Relaxed structures: TaSiC2

In TaSiC2, one Si atom in 12 (site 1 of 2) was replaced by Ga or Ge. All runs used one cell of 48 atoms, in which the atoms and the lattice relaxed.

TaSiC2 (Cm), relaxed in r2SCAN+SOC:
{"group": "Cm", "cell": {"a": 11.041, "b": 3.248, "c": 6.147, "beta": 121.83}, "sites": [["C", "2a", 0.1905, 0, 0.5647], ["C", "2a", 0.2134, 0.5, 0.0198], ["C", "2a", 0.4452, 0.5, 0.644], ["C", "2a", 0.4638, 0, 0.0922], ["Si", "2a", 0.0078, 0.5, 0.8281], ["Si", "2a", 0.2585, 0, 0.9095], ["Ta", "2a", 0.2103, 0.5, 0.3854], ["Ta", "2a", 0.4605, 0.5, 0.3063]]}

TaSiC2 (Cm), relaxed in HSE06:
{"group": "Cm", "cell": {"a": 10.999, "b": 3.244, "c": 6.148, "beta": 121.93}, "sites": [["C", "2a", 0.1912, 0, 0.5646], ["C", "2a", 0.2137, 0.5, 0.0202], ["C", "2a", 0.4462, 0.5, 0.6448], ["C", "2a", 0.464, 0, 0.0936], ["Si", "2a", 0.0074, 0.5, 0.8281], ["Si", "2a", 0.2571, 0, 0.908], ["Ta", "2a", 0.2105, 0.5, 0.3852], ["Ta", "2a", 0.4599, 0.5, 0.3055]]}

TaSiC2 (Cm), relaxed in HISS:
{"group": "Cm", "cell": {"a": 10.98, "b": 3.233, "c": 6.124, "beta": 122.0}, "sites": [["C", "2a", 0.1909, 0, 0.5642], ["C", "2a", 0.2137, 0.5, 0.0195], ["C", "2a", 0.4462, 0.5, 0.6452], ["C", "2a", 0.4636, 0, 0.0934], ["Si", "2a", 0.0076, 0.5, 0.8287], ["Si", "2a", 0.2568, 0, 0.9076], ["Ta", "2a", 0.2113, 0.5, 0.3864], ["Ta", "2a", 0.46, 0.5, 0.305]]}

Ga substituting for Si (site 1 of 2) in TaSiC2 (Cm), 1 in 12, relaxed in r2SCAN:
48
Lattice="2.7325 4.905 5.0087 -2.7325 4.905 -5.0087 -11.0276 0 0.9326" pbc="T T T"
C -5.952 4.905 -4.622
C -8.904 4.905 -4.007
Ta -3.996 4.905 -3.309
Ta -7.003 4.905 -2.624
Ta -12.504 3.242 -2.178
C -2.161 4.905 -2.225
Ta -12.504 6.568 -2.178
C -7.718 3.278 -1.625
C -7.718 6.532 -1.625
C -5.105 4.905 -1.444
C -10.637 3.274 -0.972
C -10.637 6.536 -0.972
Si -4.942 3.252 -0.476
Si -4.942 6.558 -0.476
Si -2.423 1.613 -0.26
Ga -2.462 4.905 -0.302
Si -2.423 8.197 -0.26
Si -10.462 1.642 -0.021
Si -10.459 4.905 -0.007
Si -10.462 8.168 -0.021
Si -7.927 3.274 0.202
Si -7.927 6.536 0.202
C -3.257 3.158 0.441
C -3.257 6.652 0.441
C -0.661 1.646 0.531
C -0.661 8.164 0.531
C -0.568 4.905 0.605
C -8.728 1.637 0.836
C -8.727 4.905 0.849
C -8.728 8.173 0.836
C -6.177 3.273 1.007
C -6.177 6.537 1.007
Ta -1.285 3.281 1.688
Ta -1.285 6.529 1.688
Ta -6.796 1.635 2.172
Ta -6.796 4.905 2.173
Ta -6.796 8.175 2.172
Ta -4.274 3.261 2.398
Ta -4.274 6.549 2.398
C 0.516 3.273 2.926
Ta -9.764 4.905 2.875
C 0.516 6.537 2.926
C -4.999 4.905 3.377
C -2.409 3.275 3.565
C -2.409 6.535 3.565
C -7.898 4.905 4.057
Si -2.215 4.905 4.517
Si -5.191 4.905 5.203

Ga substituting for Si (site 1 of 2) in TaSiC2 (Cm), 1 in 12, relaxed in PBEsol:
48
Lattice="2.6955 4.8807 5.0031 -2.6955 4.8807 -5.0031 -10.9509 0 0.971" pbc="T T T"
C -5.89 4.881 -4.596
C -8.814 4.881 -3.973
Ta -3.97 4.881 -3.297
Ta -6.943 4.881 -2.615
Ta -12.411 3.227 -2.151
C -2.135 4.881 -2.206
Ta -12.411 6.534 -2.151
C -7.652 3.264 -1.596
C -7.652 6.497 -1.596
C -5.06 4.881 -1.432
C -10.548 3.257 -0.941
C -10.548 6.505 -0.941
Si -4.912 3.237 -0.465
Si -4.912 6.524 -0.465
Si -2.407 1.606 -0.252
Ga -2.445 4.881 -0.292
Si -2.407 8.155 -0.252
Si -10.392 1.632 0.009
Si -10.392 4.881 0.024
Si -10.392 8.13 0.009
Si -7.876 3.259 0.23
Si -7.876 6.503 0.23
C -0.645 1.639 0.539
C -3.231 3.148 0.459
C -3.231 6.613 0.459
C -0.645 8.122 0.539
C -0.56 4.881 0.609
C -8.666 1.629 0.876
C -8.666 4.881 0.889
C -8.666 8.132 0.876
C -6.124 3.258 1.034
C -6.124 6.504 1.034
Ta -1.295 3.263 1.699
Ta -1.295 6.499 1.699
Ta -6.766 1.626 2.201
Ta -6.765 4.881 2.203
Ta -6.766 8.135 2.201
Ta -4.256 3.244 2.4
Ta -4.256 6.517 2.4
C 0.51 3.256 2.93
Ta -9.706 4.881 2.898
C 0.51 6.505 2.93
C -4.966 4.881 3.402
C -2.395 3.26 3.571
C -2.395 6.501 3.571
C -7.846 4.881 4.078
Si -2.22 4.881 4.526
Si -5.177 4.881 5.226

Ga substituting for Si (site 1 of 2) in TaSiC2 (Cm), 1 in 12, relaxed in HSE06:
48
Lattice="2.7147 4.8969 4.9982 -2.7147 4.8969 -4.9982 -10.9929 0 0.9508" pbc="T T T"
C -5.927 4.897 -4.6
C -8.872 4.897 -3.982
Ta -3.976 4.897 -3.299
Ta -6.974 4.897 -2.609
Ta -12.453 3.23 -2.156
C -2.136 4.897 -2.227
Ta -12.453 6.564 -2.156
C -7.68 3.273 -1.609
C -7.68 6.521 -1.609
C -5.076 4.897 -1.433
C -10.589 3.267 -0.951
C -10.589 6.527 -0.951
Si -4.93 3.246 -0.466
Si -4.93 6.548 -0.466
Si -2.424 1.608 -0.257
Ga -2.466 4.897 -0.31
Si -2.424 8.185 -0.257
Si -10.433 1.637 -0.003
Si -10.429 4.897 0.009
Si -10.433 8.157 -0.003
Si -7.913 3.269 0.212
Si -7.913 6.525 0.212
C -3.246 3.153 0.45
C -3.246 6.641 0.45
C -0.66 1.645 0.542
C -0.66 8.149 0.542
C -0.567 4.897 0.607
C -8.7 1.634 0.852
C -8.699 4.897 0.863
C -8.7 8.159 0.852
C -6.159 3.271 1.022
C -6.159 6.523 1.022
Ta -1.287 3.28 1.685
Ta -1.287 6.514 1.685
Ta -6.78 1.634 2.177
Ta -6.784 4.897 2.177
Ta -6.78 8.16 2.177
Ta -4.261 3.255 2.402
Ta -4.261 6.539 2.402
C 0.514 3.268 2.924
Ta -9.731 4.897 2.89
C 0.514 6.526 2.924
C -4.985 4.897 3.379
C -2.4 3.271 3.565
C -2.4 6.523 3.565
C -7.877 4.897 4.068
Si -2.222 4.897 4.517
Si -5.196 4.897 5.201

Ge substituting for Si (site 1 of 2) in TaSiC2 (Cm), 1 in 12, relaxed in r2SCAN:
48
Lattice="2.7276 4.8872 5.0217 -2.7276 4.8872 -5.0217 -11.0173 0 0.9404" pbc="T T T"
C -5.942 4.887 -4.644
C -8.891 4.887 -4.009
Ta -4.005 4.887 -3.324
Ta -6.991 4.887 -2.631
Ta -12.492 3.24 -2.183
C -2.183 4.887 -2.188
Ta -12.492 6.534 -2.183
C -7.71 3.264 -1.627
C -7.71 6.511 -1.627
C -5.11 4.887 -1.439
C -10.634 3.262 -0.963
C -10.634 6.512 -0.963
Si -4.96 3.252 -0.479
Si -4.96 6.523 -0.479
Si -2.408 1.617 -0.27
Ge -2.428 4.887 -0.291
Si -2.408 8.157 -0.27
Si -10.451 1.634 -0.016
Si -10.437 4.887 -0.008
Si -10.451 8.14 -0.016
Si -7.918 3.259 0.202
Si -7.918 6.515 0.202
C -3.246 3.194 0.412
C -3.246 6.581 0.412
C -0.657 1.641 0.534
C -0.657 8.133 0.534
C -0.599 4.887 0.578
C -8.719 1.631 0.842
C -8.719 8.144 0.842
C -8.715 4.887 0.851
C -6.17 3.258 1.014
C -6.17 6.517 1.014
Ta -1.28 3.258 1.728
Ta -1.28 6.516 1.728
Ta -6.793 1.629 2.188
Ta -6.793 4.887 2.187
Ta -6.793 8.146 2.188
Ta -4.269 3.255 2.4
Ta -4.269 6.519 2.4
C 0.524 3.26 2.927
Ta -9.758 4.887 2.874
C 0.524 6.514 2.927
C -4.989 4.887 3.394
C -2.404 3.26 3.592
C -2.404 6.515 3.592
C -7.898 4.887 4.068
Si -2.219 4.887 4.541
Si -5.187 4.887 5.222

Ge substituting for Si (site 1 of 2) in TaSiC2 (Cm), 1 in 12, relaxed in PBEsol:
48
Lattice="2.6885 4.8612 5.015 -2.6885 4.8612 -5.015 -10.9452 0 0.9857" pbc="T T T"
C -5.879 4.861 -4.614
C -8.8 4.861 -3.972
Ta -3.978 4.861 -3.305
Ta -6.934 4.861 -2.619
Ta -12.402 3.223 -2.151
C -2.153 4.861 -2.172
Ta -12.402 6.499 -2.151
C -7.643 3.248 -1.591
C -7.643 6.474 -1.591
C -5.06 4.861 -1.424
C -10.549 3.244 -0.928
C -10.549 6.478 -0.928
Si -4.932 3.233 -0.464
Si -4.932 6.49 -0.464
Si -2.394 1.609 -0.259
Ge -2.415 4.861 -0.283
Si -2.394 8.113 -0.259
Si -10.387 1.624 0.022
Si -10.373 4.861 0.03
Si -10.387 8.098 0.022
Si -7.868 3.242 0.236
Si -7.868 6.481 0.236
C -3.221 3.18 0.434
C -3.221 6.542 0.434
C -0.641 1.633 0.541
C -0.641 8.089 0.541
C -0.588 4.861 0.582
C -8.66 1.622 0.887
C -8.656 4.861 0.898
C -8.66 8.1 0.887
C -6.119 3.24 1.045
C -6.119 6.482 1.045
Ta -1.293 3.241 1.74
Ta -1.293 6.481 1.74
Ta -6.767 1.619 2.224
Ta -6.767 4.861 2.222
Ta -6.767 8.103 2.224
Ta -4.253 3.237 2.404
Ta -4.253 6.485 2.404
C 0.515 3.242 2.933
Ta -9.708 4.861 2.9
C 0.515 6.481 2.933
C -4.961 4.861 3.422
C -2.395 3.244 3.598
C -2.395 6.478 3.598
C -7.852 4.861 4.095
Si -2.229 4.861 4.551
Si -5.176 4.861 5.249

Ge substituting for Si (site 1 of 2) in TaSiC2 (Cm), 1 in 12, relaxed in r2SCAN+SOC:
48
Lattice="2.7277 4.8839 5.0194 -2.7277 4.8839 -5.0194 -11.0226 0 0.9428" pbc="T T T"
C -5.944 4.884 -4.64
C -8.896 4.884 -4.006
Ta -4.004 4.884 -3.32
Ta -6.991 4.884 -2.628
Ta -12.494 3.238 -2.179
C -2.183 4.884 -2.186
Ta -12.494 6.53 -2.179
C -7.713 3.262 -1.624
C -7.713 6.506 -1.624
C -5.112 4.884 -1.436
C -10.639 3.259 -0.961
C -10.639 6.509 -0.961
Si -4.962 3.247 -0.477
Si -4.962 6.521 -0.477
Si -2.41 1.616 -0.268
Ge -2.428 4.884 -0.29
Si -2.41 8.152 -0.268
Si -10.457 1.631 -0.012
Si -10.443 4.884 -0.005
Si -10.457 8.137 -0.012
Si -7.922 3.257 0.204
Si -7.922 6.511 0.204
C -3.248 3.193 0.412
C -3.248 6.575 0.412
C -0.659 1.64 0.535
C -0.659 8.128 0.535
C -0.599 4.884 0.577
C -8.724 1.63 0.845
C -8.724 8.138 0.845
C -8.72 4.884 0.852
C -6.174 3.256 1.014
C -6.174 6.512 1.014
Ta -1.279 3.257 1.728
Ta -1.279 6.51 1.728
Ta -6.795 1.628 2.19
Ta -6.795 4.884 2.187
Ta -6.795 8.14 2.19
Ta -4.269 3.254 2.4
Ta -4.269 6.514 2.4
C 0.523 3.258 2.926
Ta -9.761 4.884 2.875
C 0.523 6.51 2.926
C -4.993 4.884 3.394
C -2.408 3.259 3.588
C -2.408 6.508 3.588
C -7.905 4.884 4.065
Si -2.222 4.884 4.542
Si -5.192 4.884 5.223

Ge substituting for Si (site 1 of 2) in TaSiC2 (Cm), 1 in 12, relaxed in HSE06:
48
Lattice="2.7091 4.8777 5.0103 -2.7091 4.8777 -5.0103 -10.9849 0 0.9613" pbc="T T T"
C -5.914 4.878 -4.623
C -8.858 4.878 -3.979
Ta -3.987 4.878 -3.316
Ta -6.958 4.878 -2.612
Ta -12.443 3.232 -2.156
C -2.162 4.878 -2.182
Ta -12.443 6.523 -2.156
C -7.673 3.257 -1.609
C -7.673 6.498 -1.609
C -5.082 4.878 -1.423
C -10.59 3.255 -0.94
C -10.59 6.5 -0.94
Si -4.949 3.242 -0.468
Si -4.949 6.513 -0.468
Si -2.412 1.614 -0.269
Ge -2.433 4.878 -0.294
Si -2.412 8.142 -0.269
Si -10.424 1.629 0.006
Si -10.41 4.878 0.014
Si -10.424 8.126 0.006
Si -7.905 3.252 0.213
Si -7.905 6.503 0.213
C -3.234 3.191 0.417
C -3.234 6.564 0.417
C -0.658 1.638 0.542
C -0.658 8.118 0.542
C -0.602 4.878 0.585
C -8.694 1.627 0.86
C -8.689 4.878 0.868
C -8.694 8.128 0.86
C -6.154 3.252 1.032
C -6.154 6.504 1.032
Ta -1.282 3.253 1.724
Ta -1.282 6.503 1.724
Ta -6.778 1.627 2.196
Ta -6.779 4.878 2.193
Ta -6.778 8.129 2.196
Ta -4.256 3.249 2.404
Ta -4.256 6.506 2.404
C 0.524 3.254 2.923
Ta -9.729 4.878 2.889
C 0.524 6.502 2.923
C -4.973 4.878 3.399
C -2.396 3.256 3.591
C -2.396 6.5 3.591
C -7.876 4.878 4.078
Si -2.227 4.878 4.543
Si -5.194 4.878 5.222

Ge substituting for Si (site 1 of 2) in TaSiC2 (Cm), 1 in 12, relaxed in HISS:
48
Lattice="2.7024 4.8606 4.9846 -2.7024 4.8606 -4.9846 -10.9647 0 0.9602" pbc="T T T"
C -5.899 4.861 -4.598
C -8.848 4.861 -3.957
Ta -3.976 4.861 -3.298
Ta -6.943 4.861 -2.59
C -2.16 4.861 -2.168
Ta -12.416 3.22 -2.134
Ta -12.416 6.501 -2.134
C -7.66 3.245 -1.601
C -7.66 6.476 -1.601
C -5.076 4.861 -1.41
C -10.569 3.242 -0.928
C -10.569 6.479 -0.928
Si -4.938 3.23 -0.462
Si -4.938 6.491 -0.462
Si -2.412 1.608 -0.269
Ge -2.427 4.861 -0.293
Si -2.412 8.113 -0.269
Si -10.404 1.621 0.013
Si -10.388 4.861 0.017
Si -10.404 8.1 0.013
Si -7.891 3.242 0.211
Si -7.891 6.48 0.211
C -3.222 3.182 0.414
C -3.222 6.539 0.414
C -0.665 1.631 0.539
C -0.665 8.09 0.539
C -0.605 4.861 0.576
C -8.674 1.623 0.858
C -8.67 4.861 0.862
C -8.674 8.098 0.858
C -6.146 3.241 1.025
C -6.146 6.48 1.025
Ta -1.277 3.243 1.714
Ta -1.277 6.478 1.714
Ta -6.762 1.623 2.183
Ta -6.765 4.861 2.181
Ta -6.762 8.098 2.183
Ta -4.245 3.241 2.4
Ta -4.245 6.48 2.4
C 0.519 3.243 2.908
Ta -9.707 4.861 2.882
C 0.519 6.478 2.908
C -4.969 4.861 3.384
C -2.394 3.245 3.575
C -2.394 6.477 3.575
C -7.866 4.861 4.062
Si -2.224 4.861 4.523
Si -5.191 4.861 5.195
